Relaxed structures: Ni3Cu

In Ni3Cu, every Cu atom was replaced by Pd or Au. Each began in the structure of Ni3Cu, and the atoms and the lattice relaxed within its symmetry.

Ni3Cu (Cmmm), spin-polarized, unstable to distortion according to a learned potential, relaxed in LDA (SIESTA):
{"group": "Cmmm", "cell": {"a": 2.544, "b": 4.028, "c": 8.064}, "sites": [["Cu", "2a", 0, 0, 0], ["Ni", "2d", 0, 0, 0.5], ["Ni", "4l", 0, 0.5, 0.253]]}

Ni3Pd (Cmmm), spin-polarized, unstable to distortion according to a learned potential, relaxed in PBE (VASP):
{"group": "Cmmm", "cell": {"a": 2.663, "b": 4.353, "c": 8.523}, "sites": [["Ni", "2d", 0, 0, 0.5], ["Ni", "4l", 0, 0.5, 0.2638], ["Pd", "2a", 0, 0, 0]]}

Ni3Pd (Cmmm), spin-polarized, unstable to distortion according to a learned potential, relaxed in LDA (SIESTA):
{"group": "Cmmm", "cell": {"a": 2.629, "b": 4.225, "c": 8.231}, "sites": [["Ni", "2d", 0, 0, 0.5], ["Ni", "4l", 0, 0.5, 0.2641], ["Pd", "2a", 0, 0, 0]]}

Ni3Au (Cmmm), held on the lattice of Ni3Cu, spin-polarized, relaxed in PBE (VASP):
{"group": "Cmmm", "cell": {"a": 2.581, "b": 4.168, "c": 8.345}, "sites": [["Au", "2a", 0, 0, 0], ["Ni", "2d", 0, 0, 0.5], ["Ni", "4l", 0, 0.5, 0.2701]]}

Ni3Au (Cmmm), held on the lattice of Ni3Cu, spin-polarized, relaxed in LDA (SIESTA):
{"group": "Cmmm", "cell": {"a": 2.545, "b": 4.027, "c": 8.062}, "sites": [["Au", "2a", 0, 0, 0], ["Ni", "2d", 0, 0, 0.5], ["Ni", "4l", 0, 0.5, 0.2702]]}
